Relaxed structures: SiC

The amount of Ga in SiC was varied, by putting it in place of one Si atom (site 3 of 8) in cells of 64 and 16 atoms. In each cell the atoms and the lattice relaxed.

Ga substituting for Si (site 3 of 8) in SiC (R3m), 3.12% Ga, relaxed in r2SCAN (our DFT code):
{"group": "R3m", "cell": {"a": 6.165, "c": 60.631}, "sites": [["C", "3a", 0, 0, 0.1144], ["C", "3a", 0, 0, 0.2391], ["C", "3a", 0, 0, 0.3641], ["C", "3a", 0, 0, 0.5309], ["C", "3a", 0, 0, 0.6141], ["C", "3a", 0, 0, 0.741], ["C", "3a", 0, 0, 0.8227], ["C", "3a", 0, 0, 0.9882], ["C", "9b", 0.0001, 0.5, 0.2392], ["C", "9b", 0.0002, 0.5001, 0.5309], ["C", "9b", 0.0003, 0.5002, 0.8228], ["C", "9b", 0.0004, 0.5002, 0.989], ["C", "9b", 0.0017, 0.5009, 0.1147], ["C", "9b", 0.1667, 0.3335, 0.0726], ["C", "9b", 0.167, 0.334, 0.9472], ["C", "9b", 0.1747, 0.3495, 0.6966], ["Ga", "3a", 0, 0, 0.7085], ["Si", "3a", 0, 0, 0.0831], ["Si", "3a", 0, 0, 0.2079], ["Si", "3a", 0, 0, 0.3328], ["Si", "3a", 0, 0, 0.4997], ["Si", "3a", 0, 0, 0.5829], ["Si", "3a", 0, 0, 0.7914], ["Si", "3a", 0, 0, 0.9574], ["Si", "9b", 0.0001, 0.5, 0.2079], ["Si", "9b", 0.0002, 0.5001, 0.4997], ["Si", "9b", 0.0003, 0.5002, 0.9577], ["Si", "9b", 0.0003, 0.5002, 0.708], ["Si", "9b", 0.1668, 0.3336, 0.1249], ["Si", "9b", 0.1669, 0.3337, 0.4167], ["Si", "9b", 0.1669, 0.3338, 0.9161], ["Si", "9b", 0.1678, 0.3356, 0.6659]]}

Ga substituting for Si (site 3 of 8) in SiC (R3m), 3.12% Ga, relaxed in PBEsol (our DFT code):
{"group": "R3m", "cell": {"a": 6.165, "c": 60.633}, "sites": [["C", "3a", 0, 0, 0.0118], ["C", "3a", 0, 0, 0.1774], ["C", "3a", 0, 0, 0.259], ["C", "3a", 0, 0, 0.3859], ["C", "3a", 0, 0, 0.4691], ["C", "3a", 0, 0, 0.6359], ["C", "3a", 0, 0, 0.7609], ["C", "3a", 0, 0, 0.8856], ["C", "9b", 0.0002, 0.5001, 0.2608], ["C", "9b", 0.0007, 0.5004, 0.3861], ["C", "9b", 0.0157, 0.5078, 0.6367], ["C", "9b", 0.1667, 0.3334, 0.0941], ["C", "9b", 0.1668, 0.3335, 0.8025], ["C", "9b", 0.1668, 0.3337, 0.5106], ["C", "9b", 0.1669, 0.3338, 0.3444], ["C", "9b", 0.1675, 0.3351, 0.2187], ["Ga", "3a", 0, 0, 0.2916], ["Si", "3a", 0, 0, 0.0426], ["Si", "3a", 0, 0, 0.2086], ["Si", "3a", 0, 0, 0.4171], ["Si", "3a", 0, 0, 0.5003], ["Si", "3a", 0, 0, 0.6671], ["Si", "3a", 0, 0, 0.7921], ["Si", "3a", 0, 0, 0.9169], ["Si", "9b", 0.0002, 0.5001, 0.2084], ["Si", "9b", 0.0002, 0.5001, 0.9166], ["Si", "9b", 0.0005, 0.5002, 0.4172], ["Si", "9b", 0.0023, 0.5012, 0.6674], ["Si", "9b", 0.1667, 0.3334, 0.1254], ["Si", "9b", 0.1668, 0.3335, 0.8336], ["Si", "9b", 0.1668, 0.3337, 0.3756], ["Si", "9b", 0.1668, 0.3337, 0.6253]]}

Ga substituting for Si (site 3 of 8) in SiC (R3m), 3.12% Ga, relaxed in SOGGA11 (VASP):
{"group": "R3m", "cell": {"a": 6.148, "c": 60.481}, "sites": [["C", "3a", 0, 0, 0.1145], ["C", "3a", 0, 0, 0.2391], ["C", "3a", 0, 0, 0.3641], ["C", "3a", 0, 0, 0.5308], ["C", "3a", 0, 0, 0.6141], ["C", "3a", 0, 0, 0.7412], ["C", "3a", 0, 0, 0.8226], ["C", "3a", 0, 0, 0.9881], ["C", "9b", 0.0001, 0.5001, 0.2392], ["C", "9b", 0.0002, 0.5001, 0.5309], ["C", "9b", 0.0004, 0.5002, 0.8228], ["C", "9b", 0.0005, 0.5002, 0.9889], ["C", "9b", 0.002, 0.501, 0.1147], ["C", "9b", 0.1668, 0.3336, 0.0726], ["C", "9b", 0.167, 0.3341, 0.9472], ["C", "9b", 0.1754, 0.3508, 0.6966], ["Ga", "3a", 0, 0, 0.7086], ["Si", "3a", 0, 0, 0.0831], ["Si", "3a", 0, 0, 0.2079], ["Si", "3a", 0, 0, 0.3328], ["Si", "3a", 0, 0, 0.4997], ["Si", "3a", 0, 0, 0.5829], ["Si", "3a", 0, 0, 0.7914], ["Si", "3a", 0, 0, 0.9573], ["Si", "9b", 0.0001, 0.5, 0.2079], ["Si", "9b", 0.0001, 0.5, 0.708], ["Si", "9b", 0.0002, 0.5001, 0.0835], ["Si", "9b", 0.0002, 0.5001, 0.4997], ["Si", "9b", 0.0004, 0.5002, 0.9577], ["Si", "9b", 0.1667, 0.3335, 0.125], ["Si", "9b", 0.1669, 0.3339, 0.9161], ["Si", "9b", 0.1678, 0.3357, 0.6659]]}

Ga substituting for Si (site 3 of 8) in SiC (R3m), 3.12% Ga, relaxed in r2SCAN+D3(BJ)-ATM (our DFT code):
{"group": "R3m", "cell": {"a": 6.15, "c": 60.485}, "sites": [["C", "3a", 0, 0, 0.1144], ["C", "3a", 0, 0, 0.2391], ["C", "3a", 0, 0, 0.3641], ["C", "3a", 0, 0, 0.5309], ["C", "3a", 0, 0, 0.6141], ["C", "3a", 0, 0, 0.741], ["C", "3a", 0, 0, 0.8227], ["C", "3a", 0, 0, 0.9882], ["C", "9b", 0.0001, 0.5, 0.2392], ["C", "9b", 0.0002, 0.5001, 0.5309], ["C", "9b", 0.0003, 0.5002, 0.8228], ["C", "9b", 0.0004, 0.5002, 0.989], ["C", "9b", 0.0017, 0.5009, 0.1147], ["C", "9b", 0.1667, 0.3335, 0.0726], ["C", "9b", 0.167, 0.334, 0.9472], ["C", "9b", 0.1747, 0.3494, 0.6966], ["Ga", "3a", 0, 0, 0.7085], ["Si", "3a", 0, 0, 0.0831], ["Si", "3a", 0, 0, 0.2079], ["Si", "3a", 0, 0, 0.3328], ["Si", "3a", 0, 0, 0.4997], ["Si", "3a", 0, 0, 0.5829], ["Si", "3a", 0, 0, 0.7914], ["Si", "3a", 0, 0, 0.9574], ["Si", "9b", 0.0001, 0.5, 0.2079], ["Si", "9b", 0.0002, 0.5001, 0.4997], ["Si", "9b", 0.0003, 0.5001, 0.708], ["Si", "9b", 0.0003, 0.5002, 0.9577], ["Si", "9b", 0.1668, 0.3335, 0.1249], ["Si", "9b", 0.1668, 0.3337, 0.4167], ["Si", "9b", 0.1669, 0.3338, 0.9161], ["Si", "9b", 0.1678, 0.3356, 0.6659]]}

Ga substituting for Si (site 3 of 8) in SiC (R3m), 3.12% Ga, relaxed in HSE06 (our DFT code):
{"group": "R3m", "cell": {"a": 6.155, "c": 60.537}, "sites": [["C", "3a", 0, 0, 0.1145], ["C", "3a", 0, 0, 0.2391], ["C", "3a", 0, 0, 0.3641], ["C", "3a", 0, 0, 0.5309], ["C", "3a", 0, 0, 0.6141], ["C", "3a", 0, 0, 0.7411], ["C", "3a", 0, 0, 0.8227], ["C", "3a", 0, 0, 0.9881], ["C", "9b", 0.0001, 0.5001, 0.2392], ["C", "9b", 0.0002, 0.5001, 0.5309], ["C", "9b", 0.0003, 0.5002, 0.8228], ["C", "9b", 0.0005, 0.5002, 0.9889], ["C", "9b", 0.0018, 0.5009, 0.1147], ["C", "9b", 0.1668, 0.3335, 0.0726], ["C", "9b", 0.167, 0.334, 0.9472], ["C", "9b", 0.1752, 0.3503, 0.6966], ["Ga", "3a", 0, 0, 0.7086], ["Si", "3a", 0, 0, 0.0831], ["Si", "3a", 0, 0, 0.2079], ["Si", "3a", 0, 0, 0.3328], ["Si", "3a", 0, 0, 0.4997], ["Si", "3a", 0, 0, 0.5828], ["Si", "3a", 0, 0, 0.7914], ["Si", "3a", 0, 0, 0.9573], ["Si", "9b", 0.0001, 0.5, 0.2079], ["Si", "9b", 0.0002, 0.5001, 0.4997], ["Si", "9b", 0.0004, 0.5002, 0.9577], ["Si", "9b", 0.1668, 0.3335, 0.0414], ["Si", "9b", 0.1668, 0.3335, 0.125], ["Si", "9b", 0.1668, 0.3336, 0.4168], ["Si", "9b", 0.1669, 0.3338, 0.9161], ["Si", "9b", 0.1679, 0.3357, 0.6658]]}

Ga substituting for Si (site 3 of 8) in SiC (R3m), 12.5% Ga, spin-polarized, relaxed in r2SCAN (our DFT code):
16
Lattice="-1.5439 2.6741 0 1.5439 2.6741 0 -1.5439 -0.8914 -20.4915" pbc="T T T"
C -1.544 2.674 -19.887
Si -1.544 2.674 -17.992
C -1.544 0.891 -17.373
Si -1.544 0.891 -15.466
C -1.544 2.674 -14.861
Ga -1.544 2.674 -12.872
C 0 1.783 -11.949
Si 0 1.783 -10.098
C 0 3.565 -9.458
Si 0 3.565 -7.569
C -1.544 2.674 -6.944
Si -1.544 2.674 -5.054
C 0 1.783 -4.433
Si 0 1.783 -2.537
C -1.544 2.674 -1.909
Si -1.544 2.674 -0.017

Ga substituting for Si (site 3 of 8) in SiC (R3m), 12.5% Ga, spin-polarized, relaxed in PBEsol (our DFT code):
16
Lattice="-1.5436 2.6736 0 1.5436 2.6736 0 -1.5436 -0.8912 -20.4802" pbc="T T T"
C -1.544 2.674 -19.874
Si -1.544 2.674 -17.979
C -1.544 0.891 -17.362
Si -1.544 0.891 -15.454
C -1.544 2.674 -14.85
Ga -1.544 2.674 -12.864
C 0 1.782 -11.948
Si 0 1.782 -10.097
C 0 3.565 -9.455
Si 0 3.565 -7.567
C -1.544 2.674 -6.942
Si -1.544 2.674 -5.052
C 0 1.782 -4.431
Si 0 1.782 -2.535
C -1.544 2.674 -1.908
Si -1.544 2.674 -0.015

Ga substituting for Si (site 3 of 8) in SiC (R3m), 12.5% Ga, spin-polarized, relaxed in SOGGA11 (VASP):
16
Lattice="-1.5396 2.6667 0 1.5396 2.6667 0 -1.5396 -0.8889 -20.466" pbc="T T T"
C -1.54 2.667 -19.869
Si -1.54 2.667 -17.979
C -1.54 0.889 -17.361
Si -1.54 0.889 -15.458
C -1.54 2.667 -14.854
Ga -1.54 2.667 -12.851
C 0 1.778 -11.915
Si 0 1.778 -10.073
C 0 3.556 -9.435
Si 0 3.556 -7.553
C -1.54 2.667 -6.931
Si -1.54 2.667 -5.047
C 0 1.778 -4.428
Si 0 1.778 -2.536
C -1.54 2.667 -1.911
Si -1.54 2.667 -0.024

Ga substituting for Si (site 3 of 8) in SiC (R3m), 12.5% Ga, spin-polarized, relaxed in r2SCAN+D3(BJ)-ATM (our DFT code):
16
Lattice="-1.5401 2.6676 0 1.5401 2.6676 0 -1.5401 -0.8892 -20.4433" pbc="T T T"
C -1.54 2.668 -19.84
Si -1.54 2.668 -17.95
C -1.54 0.889 -17.333
Si -1.54 0.889 -15.43
C -1.54 2.668 -14.827
Ga -1.54 2.668 -12.843
C 0 1.778 -11.921
Si 0 1.778 -10.073
C 0 3.557 -9.435
Si 0 3.557 -7.551
C -1.54 2.668 -6.927
Si -1.54 2.668 -5.042
C 0 1.778 -4.423
Si 0 1.778 -2.531
C -1.54 2.668 -1.905
Si -1.54 2.668 -0.017
